Relaxed structures: SnGe2Si13

One point defect at a time was put into SnGe2Si13: Si vacancy (site 3 of 9); Si vacancy (site 6 of 9); Si-on-Ge antisite (next to 1 Ge, 2 Si and 1 Sn). The perfect cell has 32 atoms. Its lattice was held, and the atoms relaxed.

SnGe2Si13 (Cm), relaxed in PBEsol:
{"group": "Cm", "cell": {"a": 12.852, "b": 7.782, "c": 9.311, "beta": 133.58}, "sites": [["Ge", "2a", 0.1866, 0.5, 0.8321], ["Ge", "2a", 0.3007, 0.5, 0.1749], ["Si", "2a", 0.1096, 0.5, 0.1679], ["Si", "2a", 0.1317, 0, 0.186], ["Si", "2a", 0.1965, 0, 0.8316], ["Si", "2a", 0.3082, 0, 0.1695], ["Si", "2a", 0.3837, 0, 0.8309], ["Si", "4b", 0.0485, 0.2473, 0.6615], ["Si", "4b", 0.1351, 0.2477, 0.3332], ["Si", "4b", 0.3623, 0.2375, 0.6558], ["Si", "4b", 0.4511, 0.2494, 0.3351], ["Sn", "2a", 0.3886, 0.5, 0.8361]]}

A neutral Si vacancy (site 3 of 9) in SnGe2Si13 (Cm), 32-atom cell, relaxed in PBEsol:
31
Lattice="0 -7.7816 0 -0.0038 -3.8908 -6.7451 12.8516 0 0.0073" pbc="T T T"
Sn 0.398 -3.888 -5.691
Si 0.408 -7.8 -5.632
Si 2.807 -7.832 -5.565
Ge 9.364 -7.769 -5.613
Sn 6.757 -7.73 -5.603
Ge 2.983 -3.986 -5.632
Si 6.797 -3.917 -5.579
Si 9.236 -3.903 -5.62
Si 3.617 -9.782 -4.457
Si 10.035 -9.755 -4.467
Si 5.989 -9.821 -4.408
Si 12.395 -9.643 -4.44
Si 12.462 -5.931 -4.418
Si 10.083 -5.81 -4.447
Si 5.844 -5.721 -4.338
Si 3.445 -5.933 -4.246
Si 0.699 -5.799 -2.337
Si 9.197 -5.841 -2.258
Si 0.412 -1.916 -2.272
Si 9.227 -1.934 -2.253
Si 6.815 -5.834 -2.197
Si 2.788 -1.958 -2.25
Si 6.826 -1.954 -2.219
Si 12.456 -7.687 -1.339
Ge 3.574 -7.618 -1.307
Si 10.041 -7.761 -1.156
Si 5.878 -3.885 -1.238
Ge 10.144 -3.906 -1.187
Si 12.592 -3.921 -1.178
Si 6.013 -7.797 -1.1
Si 3.501 -3.892 -1.1

A neutral Si vacancy (site 6 of 9) in SnGe2Si13 (Cm), 32-atom cell, relaxed in PBEsol (doubtful: the cell, or its vacuum, may be too small for this result):
31
Lattice="0 -7.7816 0 -0.0038 -3.8908 -6.7451 12.8516 0 0.0073" pbc="T T T"
Si 2.585 -7.083 -6.047
Si 6.863 -4.081 -5.719
Sn 6.672 -8.056 -5.638
Ge 9.3 -7.838 -5.587
Si 0.339 -7.665 -5.645
Si 9.251 -3.907 -5.622
Sn 0.693 -3.728 -5.538
Ge 3.433 -3.483 -5.335
Si 5.665 -10.164 -4.602
Si 10.123 -9.774 -4.476
Si 6.019 -5.915 -4.49
Si 10.054 -5.824 -4.493
Si 12.436 -5.796 -4.455
Si 3.685 -5.725 -4.463
Si 12.492 -9.527 -4.367
Si 6.73 -2.106 -2.457
Si 0.357 -5.853 -2.252
Si 2.742 -5.884 -2.291
Si 6.868 -5.95 -2.32
Si 9.232 -5.887 -2.283
Si 9.16 -1.965 -2.325
Si 0.342 -1.89 -2.139
Si 2.557 -1.954 -1.393
Si 6.121 -7.929 -1.257
Si 6.01 -4.012 -1.317
Si 3.667 -4.007 -1.239
Ge 10.005 -3.91 -1.179
Si 9.988 -7.816 -1.138
Si 12.388 -7.737 -1.106
Si 12.415 -3.89 -1.136
Ge 3.749 -7.694 -1.035

A neutral Si-on-Ge antisite (next to 1 Ge, 2 Si and 1 Sn) in SnGe2Si13 (Cm), 32-atom cell, relaxed in PBEsol:
32
Lattice="0 -7.7816 0 -0.0038 -3.8908 -6.7451 12.8516 0 0.0073" pbc="T T T"
Si 0.403 -7.782 -5.607
Si 2.813 -7.782 -5.607
Sn 6.797 -7.782 -5.639
Ge 9.371 -7.782 -5.602
Sn 0.415 -3.891 -5.634
Si 2.953 -3.891 -5.612
Si 6.831 -3.891 -5.596
Si 9.24 -3.891 -5.607
Si 10.053 -9.752 -4.459
Si 3.613 -9.73 -4.473
Si 3.613 -5.833 -4.473
Si 10.053 -5.811 -4.459
Si 5.975 -9.823 -4.423
Si 12.412 -9.634 -4.42
Si 12.412 -5.929 -4.42
Si 5.975 -5.74 -4.423
Si 2.779 -5.83 -2.257
Si 9.206 -5.841 -2.256
Si 2.779 -1.952 -2.257
Si 9.206 -1.941 -2.256
Si 0.402 -5.856 -2.247
Si 6.825 -5.823 -2.245
Si 6.825 -1.959 -2.245
Si 0.402 -1.925 -2.247
Si 5.928 -3.891 -1.257
Si 12.361 -7.782 -1.236
Ge 10.107 -3.891 -1.171
Ge 3.672 -7.782 -1.15
Si 6.087 -7.782 -1.122
Si 9.983 -7.782 -1.138
Si 3.553 -3.891 -1.139
Si 12.518 -3.891 -1.129
